Relaxed structures: TaNb3Al12

The amount of Ge in TaNb3Al12 was varied, by putting it in place of one Al atom (site 6 of 6) in cells of 32 and 16 atoms. In each cell the atoms and the lattice relaxed.

Ge substituting for Al (site 6 of 6) in TaNb3Al12 (Pmmm), 4.17% Ge, relaxed in PBE (VASP):
32
Lattice="7.7103 0 0 0 -7.71 0 -3.8552 0 -8.5939" pbc="T T T"
Al 1.928 -5.804 -8.538
Al 1.928 -1.906 -8.538
Al 1.928 -3.855 -6.45
Al -1.928 0 -6.458
Al -0.009 -5.791 -6.448
Al 3.864 -5.791 -6.448
Al -1.928 -3.855 -6.447
Al -0.009 -1.919 -6.448
Al 3.864 -1.919 -6.448
Al 1.928 0 -6.438
Al 0.023 -3.855 -4.351
Al 3.832 -3.855 -4.351
Nb 1.928 -5.783 -4.294
Nb 5.783 -5.76 -4.282
Nb 5.783 -1.95 -4.282
Nb 1.928 -1.927 -4.294
Al -0.013 0 -4.298
Al 3.868 0 -4.298
Al 0.008 -5.793 -2.145
Al 3.847 -5.793 -2.145
Al 1.928 -3.855 -2.15
Ge 5.783 -3.855 -2.147
Al 0.008 -1.917 -2.145
Al 3.847 -1.917 -2.145
Al 1.928 0 -2.144
Al 5.783 0 -2.142
Al 1.928 -5.768 0
Nb 3.876 -3.855 -0.014
Nb 7.69 -3.855 -0.014
Al 1.928 -1.942 0
Ta 0.004 0 -0.005
Ta 3.851 0 -0.005

Ge substituting for Al (site 6 of 6) in TaNb3Al12 (Pmmm), 8.33% Ge, relaxed in PBE (VASP):
16
Lattice="3.857 0 0 0 7.7166 0 0 0 8.5828" pbc="T T T"
Al 1.928 1.917 0.053
Al 1.928 5.8 0.053
Al 1.928 0 2.149
Al 0 1.915 2.143
Al 1.928 3.858 2.136
Al 0 5.802 2.143
Al 0 3.858 4.182
Al 0 0 4.288
Nb 1.928 1.957 4.31
Nb 1.928 5.759 4.31
Al 1.928 0 6.442
Al 0 1.91 6.44
Ge 1.928 3.858 6.443
Al 0 5.806 6.44
Ta 0 0 8.576
Nb 0 3.858 8.556
